Relaxed structures: GaAl3N4

Biaxial strain was applied to GaAl3N4 in the (001) plane. Positive strain is tensile. Indices refer to the conventional cell of the ordered crystal (Cm). On the hexagonal axes of the simpler crystal in which Al and Ga aren't told apart, (001) is of the type {10-11}. The atoms and the rest of the lattice relaxed, so that the only stress is the imposed one.

GaAl3N4 (Cm), -0.5% biaxial strain in the (001) plane, relaxed in PBEsol (VASP):
{"group": "Cm", "cell": {"a": 11.391, "b": 3.115, "c": 5.425, "beta": 118.02}, "sites": [["Al", "2a", 0.0016, 0.5, 0.8343], ["Al", "2a", 0.2502, 0, 0.9169], ["Al", "2a", 0.4991, 0.5, 0.3335], ["Ga", "2a", 0.2493, 0.5, 0.4167], ["N", "2a", 0.0556, 0.5, 0.2221], ["N", "2a", 0.0607, 0, 0.7257], ["N", "2a", 0.3102, 0.5, 0.1381], ["N", "2a", 0.3133, 0, 0.6528]]}

GaAl3N4 (Cm), -1% biaxial strain in the (001) plane, relaxed in PBEsol (VASP):
{"group": "Cm", "cell": {"a": 11.334, "b": 3.099, "c": 5.433, "beta": 117.8}, "sites": [["Al", "2a", 0.0017, 0.5, 0.8348], ["Al", "2a", 0.2503, 0, 0.917], ["Al", "2a", 0.4991, 0.5, 0.3339], ["Ga", "2a", 0.2493, 0.5, 0.4169], ["N", "2a", 0.0555, 0.5, 0.2212], ["N", "2a", 0.0607, 0, 0.7247], ["N", "2a", 0.3101, 0.5, 0.1385], ["N", "2a", 0.3133, 0, 0.6531]]}

GaAl3N4 (Cm), -1.5% biaxial strain in the (001) plane, relaxed in PBEsol (VASP):
{"group": "Cm", "cell": {"a": 11.277, "b": 3.083, "c": 5.441, "beta": 117.58}, "sites": [["Al", "2a", 0.0018, 0.5, 0.8353], ["Al", "2a", 0.2504, 0, 0.9171], ["Al", "2a", 0.4991, 0.5, 0.3344], ["Ga", "2a", 0.2493, 0.5, 0.4171], ["N", "2a", 0.0554, 0.5, 0.2202], ["N", "2a", 0.0607, 0, 0.7237], ["N", "2a", 0.31, 0.5, 0.1388], ["N", "2a", 0.3133, 0, 0.6534]]}

GaAl3N4 (Cm), -1.5% biaxial strain in the (001) plane, other dimensions held, relaxed in PBEsol (VASP):
{"group": "Cm", "cell": {"a": 11.277, "b": 3.083, "c": 5.399, "beta": 117.88}, "sites": [["Al", "2a", 0.0018, 0.5, 0.8348], ["Al", "2a", 0.2504, 0, 0.917], ["Al", "2a", 0.4991, 0.5, 0.3339], ["Ga", "2a", 0.2493, 0.5, 0.4168], ["N", "2a", 0.0554, 0.5, 0.2212], ["N", "2a", 0.0607, 0, 0.7248], ["N", "2a", 0.3101, 0.5, 0.1384], ["N", "2a", 0.3133, 0, 0.6531]]}
